Fe3Rh4In (Pmmm)

The starting structure is that of FeRh (Pm-3m), with 1/4 of the Fe replaced by In in one ordered arrangement.

Structure relaxed by PBEsol in a DFT program. Also run on that structure: r2SCAN. Relaxed separately: the machine-learned potential MACE-MPA-0.

Computing times, on virtual CPUs of a shared Intel Xeon (Granite Rapids) server
Method | k-points | One run
PBEsol | 12×9×4 | 1.9 min on 4 CPUs
r2SCAN | 12×9×4 | 2.9 min on 2 CPUs
MACE-MPA-0 | n/a | under 1 s on 1 CPU
One run is the wall time to compute the 8-atom cell from scratch, at fixed geometry with those k-points, plus any analysis of its bands, orbitals and charges, which differs between methods.

The density of states is a broadened average over interpolated bands, and can be 20% or more from the value at the Fermi level itself. Bulk Fe3Rh4In was computed with parallel spins. At its relaxed geometry under PBEsol, one antiparallel start ends within 15 meV per magnetic atom, so the true order is left open.

Property | Method and value
Formation energy (eV/atom) | PBEsol gives −0.050, MACE-MPA-0 gives −0.111
Spin moment per atom (μB) | PBEsol gives 1.57, r2SCAN gives 1.66
Volume per atom (Å³) | PBEsol gives 13.85, MACE-MPA-0 gives 14.62
Bulk modulus (GPa) | MACE-MPA-0 gives 190
Density of states at E_F (states/eV per atom) | PBEsol gives 1.00, r2SCAN gives 0.74

It has no band gap in PBEsol, and the states at the Fermi level are mainly Fe d and Rh d.

At 0 K, MACE-MPA-0 finds no imaginary vibration in a supercell of 64 atoms.

The crystal is orthorhombic (Pmmm). Its primitive cell in JSON:
{"lattice_angstrom": [[3.0372, 0.0, 0.0], [0.0, 4.2746, 0.0], [0.0, 0.0, 8.5315]], "species": ["Fe", "Fe", "Fe", "Rh", "Rh", "Rh", "Rh", "In"], "fractional": [[0.0, 0.0, 0.7434], [0.0, 0.0, 0.2566], [0.0, 0.5, 0.5], [0.5, 0.0, 0.0], [0.5, 0.5, 0.2647], [0.5, 0.0, 0.5], [0.5, 0.5, 0.7353], [0.0, 0.5, 0.0]]}